Crystal record: Zr4V3Fe3W2 (R-3m)

Zr4V3Fe3W2 was built from Zr2V3W (R-3m) by making a 1 + 1 superlattice of V and Fe (0001) planes ({111} on the underlying cubic axes).

Method
Structure relaxed by r2SCAN in our DFT code. Relaxed separately: the hybrid HSE06 (our DFT code) and PBEsol (our DFT code).

Computing times, on virtual CPUs of a shared AMD EPYC server
Method | k-points | One run
r2SCAN (our DFT code) | 6×6×6 | 90 s on 2 CPUs
r2SCAN (VASP) | 6×6×6 | not given
PBEsol (our DFT code) | 6×6×6 | 90 s on 1 CPU
MGGAC (VASP) | 6×6×6 | not given
r2SCAN+rVV10 (our DFT code) | 6×6×6 | 53 s on 2 CPUs
HSE06 (our DFT code) | 6×6×6 | 1.8 min on 16 CPUs
PBEsol+DMFT (w2dynamics) | 8×8×8 | not given
One run is the wall time to compute the 12-atom cell from scratch, at fixed geometry with those k-points, plus any analysis of its bands, orbitals and charges, which differs between methods. DMFT's k-points and times are for primitive cells, which can have fewer atoms, and one run covers its bands and all the iterations of its loop.

r2SCAN tends to overstate a metal's moments. HSE06 tends to make a metal's bands too wide and its moments too large, so a GGA is often nearer to measurement. The density of states is a broadened average over interpolated bands, and can be 20% or more from the value at the Fermi level itself. Bulk Zr4V3Fe3W2 (1 + 1 superlattice) was computed with parallel spins. At its relaxed geometry under PBEsol, one antiparallel start ends within 15 meV per magnetic atom, so the true order is left open. That test may not hold for r2SCAN, which finds much larger moments.

Structure
{"space_group": "R-3m (No. 166, hexagonal axes)", "abc_angstrom": [5.176, 5.176, 25.423], "angles": [90, 90, 120], "sites": [["Fe", "9d", 0, 0.5, 0.5], ["V", "9e", 0, 0.5, 0], ["Zr", "6c", 0, 0, 0.4399], ["Zr", "6c", 0, 0, 0.065], ["W", "6c", 0, 0, 0.2493]]}

Properties
Property | r2SCAN | HSE06 | PBEsol
Formation energy (eV/atom) | −0.079 | −0.041 | −0.149
Spin moment per atom (μB) | 0.34 | 0.35 | 0.28
Volume per atom (Å³) | 16.38 | 16.62 | 15.65
Bulk modulus (GPa) | n/a | n/a | 180
Density of states within 0.4 eV of E_F (states/eV per atom) | 0.89 | 0.64 | 1.05

It has no band gap in r2SCAN. It has none in HSE06 either. Dynamical mean-field theory (PBEsol+DMFT in w2dynamics; U = 6.6 eV and J = 0.82 eV on Fe d; U = 4.9 eV and J = 0.64 eV on V d) describes the paramagnet at 600 K. Such results depend on U and J. The paramagnet is a metal whose quasiparticles are damped, so its mass enhancement is rough. It has a mass enhancement of 1.7 and unscreened d moments of up to 0.9 μB.

Stability
At 0 K, PBEsol finds no imaginary vibration at the zone centre.